Crystal record: Pd2SnP (Pnma)

The starting structure is a calculated one from the Alexandria database (agm002178767).

r2SCAN: meta-GGA DFT (our DFT code), gave the structure
HSE06: hybrid DFT (our DFT code), at the r2SCAN geometry
PBEsol: plane-wave DFT (our DFT code), relaxed for itself
PET-MAD-S 1.6: machine-learned potential, relaxed for itself

Computing times, on virtual CPUs of a shared Intel Xeon server
Method | k-points | One run
r2SCAN (our DFT code) | 2×8×6 | 3 min on 2 CPUs
r2SCAN (VASP) | 2×8×6 | not given
PBEsol (our DFT code) | 2×8×6 | 2.7 min on 1 CPU
MS-B86bl (VASP) | 2×8×6 | not given
r2SCAN+SOC (our DFT code) | 2×8×6 | 3.7 min on 8 CPUs
HSE06 (our DFT code) | 2×8×6 | 3.8 min on 8 CPUs
PET-MAD-S 1.6 | n/a | under 1 s on 1 CPU
One run is the wall time to compute the 16-atom cell from scratch, at fixed geometry with those k-points, plus any analysis of its bands, orbitals and charges, which differs between methods.

The formation energy's elemental references include orthorhombic P. HSE06 tends to make a metal's bands too wide and its moments too large, so a GGA is often nearer to measurement. The density of states is a broadened average over interpolated bands, and can be 20% or more from the value at the Fermi level itself.

data_Pd2SnP
_symmetry_space_group_name_H-M 'Pnma'
_symmetry_Int_Tables_number 62
_cell_length_a 13.855
_cell_length_b 3.721
_cell_length_c 5.513
_cell_angle_alpha 90
_cell_angle_beta 90
_cell_angle_gamma 90
loop_
_atom_site_label
_atom_site_fract_x
_atom_site_fract_y
_atom_site_fract_z
P1 0.0402 0.75 0.2911
Pd1 0.0805 0.25 0.0142
Pd2 0.1221 0.25 0.507
Sn1 0.2951 0.25 0.3014

Property | r2SCAN | HSE06 | PBEsol | PET-MAD-S 1.6
Formation energy (eV/atom) | −0.436 | n/a | −0.503 | −0.410
Volume per atom (Å³) | 17.76 | n/a | 17.37 | 17.89
Bulk modulus (GPa) | n/a | n/a | 133 | 114
Density of states within 0.4 eV of E_F (states/eV per atom) | 0.28 | 0.22 | 0.29 | n/a
Highest phonon at Γ (cm⁻¹) | n/a | n/a | 330 | 318

It has no band gap in r2SCAN. It has none in HSE06 either.

At 0 K, PBEsol finds no imaginary vibration at the zone centre.